W3RhAl4 (Cmmm)

This crystal was derived from Ru3RhAl4 (Cmmm; itself made from RuAl by substitution) by replacing Ru by W.

How was it computed?
r2SCAN: meta-GGA DFT (our DFT code), gave the structure
PBEsol: plane-wave DFT (our DFT code), relaxed for itself
PET-OMat-S: machine-learned potential, relaxed for itself
HISS: hybrid DFT (our DFT code), at the r2SCAN geometry

Computing times, on virtual CPUs of a shared Intel Xeon server
Method | k-points | One run
r2SCAN (our DFT code) | 7×7×8 | 87 s on 1 CPU
PBEsol (our DFT code) | 7×7×8 | 69 s on 1 CPU
SCAN (VASP) | 7×7×8 | not given
HSE06 (our DFT code) | 6×6×7 | 99 s on 4 CPUs
HISS (our DFT code) | 6×6×7 | 80 s on 4 CPUs
PET-OMat-S | n/a | under 1 s on 1 CPU
PBEsol+DMFT (w2dynamics) | 8×6×6 | not given
One run is the wall time to compute the 8-atom cell from scratch, at fixed geometry with those k-points, plus any analysis of its bands, orbitals and charges, which differs between methods. DMFT's k-points and times are for primitive cells, which can have fewer atoms, and one run covers its bands and all the iterations of its loop.

HISS tends to make a metal's bands too wide and its moments too large, so a GGA is often nearer to measurement. HISS is a doubly range-separated hybrid on PBE, with exact exchange only at middle range. The density of states is a broadened average over interpolated bands, and can be 20% or more from the value at the Fermi level itself.

Where are the atoms?
The crystal is orthorhombic (Cmmm). Its primitive cell in fractional coordinates:
a, b, c = 5.338, 5.338, 4.228 Å; α, β, γ = 90°, 90°, 101.42°
Al 0.7986 0.7986 0
Al 0 0.5 0.5
Al 0.2014 0.2014 0
Al 0.5 0 0.5
W 0.7094 0.2906 0
W 0.2906 0.7094 0
W 0.5 0.5 0.5
Rh 0 0 0.5

What is known of its stability?
At 0 K, PET-OMat-S finds it unstable, with imaginary vibration in a supercell of 64 atoms (down to 38i cm⁻¹).

What does the calculation predict?
Property | Method and value
Formation energy (eV/atom) | r2SCAN gives −0.180, PBEsol gives −0.148, PET-OMat-S gives −0.150
Volume per atom (Å³) | r2SCAN gives 14.76, PBEsol gives 14.65, PET-OMat-S gives 15.11
Bulk modulus (GPa) | PBEsol gives 198, PET-OMat-S gives 178
Density of states at E_F (states/eV per atom) | r2SCAN gives 0.44, PBEsol gives 0.48, HISS gives 0.35
Shear modulus (GPa) | PBEsol gives 89, PET-OMat-S gives 71
Debye temperature from elasticity (K) | PBEsol gives 391, PET-OMat-S gives 350

It has no band gap in r2SCAN, and the states at the Fermi level are mainly W d. It has none in HSE06 or HISS either. Dynamical mean-field theory (PBEsol+DMFT in w2dynamics; U = 4.5 eV and J = 0.67 eV on Rh d) describes the paramagnet at 600 K. Such results depend on U and J. The paramagnet is a Fermi liquid. It has a mass enhancement of 1.0 and no large unscreened d moment.